Relaxed structures: TiSi

One point defect at a time was put into TiSi: Si vacancy; Ti vacancy; H interstitial. The perfect cell has 32 atoms. Its lattice was held, and the atoms relaxed.

A neutral Si vacancy in TiSi (Cmmm), 32-atom cell, relaxed in PBEsol (VASP):
{"group": "Fmmm", "cell": {"a": 8.219, "b": 14.491, "c": 15.17}, "sites": [["Si", "4b", 0, 0, 0.5], ["Si", "8c", 0, 0.25, 0.25], ["Si", "8h", 0, 0.2485, 0.5], ["Si", "8i", 0, 0, 0.247], ["Si", "16k", 0.25, 0.1235, 0.25], ["Si", "16o", 0.2494, 0.1265, 0.5], ["Ti", "16j", 0.25, 0.25, 0.127], ["Ti", "16m", 0, 0.1243, 0.3745], ["Ti", "16m", 0, 0.1262, 0.1213], ["Ti", "16n", 0.2497, 0, 0.3786]]}

A neutral Ti vacancy in TiSi (Cmmm), 32-atom cell, relaxed in PBEsol (VASP):
{"group": "Fmmm", "cell": {"a": 8.219, "b": 14.491, "c": 15.17}, "sites": [["Si", "16j", 0.25, 0.25, 0.1234], ["Si", "16m", 0, 0.1223, 0.1251], ["Si", "16m", 0, 0.1254, 0.3763], ["Si", "16n", 0.246, 0, 0.1256], ["Ti", "4b", 0, 0, 0.5], ["Ti", "8c", 0, 0.25, 0.25], ["Ti", "8h", 0, 0.2455, 0.5], ["Ti", "8i", 0, 0, 0.2558], ["Ti", "16k", 0.25, 0.1252, 0.25], ["Ti", "16o", 0.2333, 0.1218, 0]]}

A neutral H interstitial in TiSi (Cmmm), 32-atom cell, relaxed in PBEsol (VASP):
33
Lattice="0 0 8.2185 -7.2453 0 -4.1093 0 -7.585 -4.1093" pbc="T T T"
Si -7.216 -5.737 -5.943
Si -5.432 -5.715 -3.886
Si -1.813 -5.715 -3.886
Ti -3.623 -3.779 -3.856
Si -5.435 -1.918 -3.917
Si -3.623 -5.698 -1.895
Ti -5.372 -0.079 -1.877
Ti -5.447 -3.814 -1.819
Ti -1.799 -3.814 -1.819
Si -7.237 -1.937 -1.827
Si -3.623 -2.052 -1.545
Ti -3.623 -7.559 0.004
Si -5.468 -5.745 0.233
Si -1.777 -5.745 0.233
Ti -7.24 -3.832 0.24
Ti -0.005 -3.832 0.24
Ti -7.234 -0.048 0.185
Ti -0.011 -0.048 0.185
Ti -3.623 -3.942 0.284
Si -5.416 -1.961 0.263
Si -1.829 -1.961 0.263
Ti -3.623 -0.026 0.269
Ti -5.492 -0.032 2.212
Ti -1.754 -0.032 2.212
Si -0.029 -5.737 2.276
Ti -5.439 -3.84 2.306
Ti -1.806 -3.84 2.306
Si -3.623 -1.942 2.258
Si -3.623 -5.71 2.403
Si -1.811 -1.918 4.302
H -3.623 -0.479 5.801
Ti -1.873 -0.079 6.342
Si -0.008 -1.937 6.391
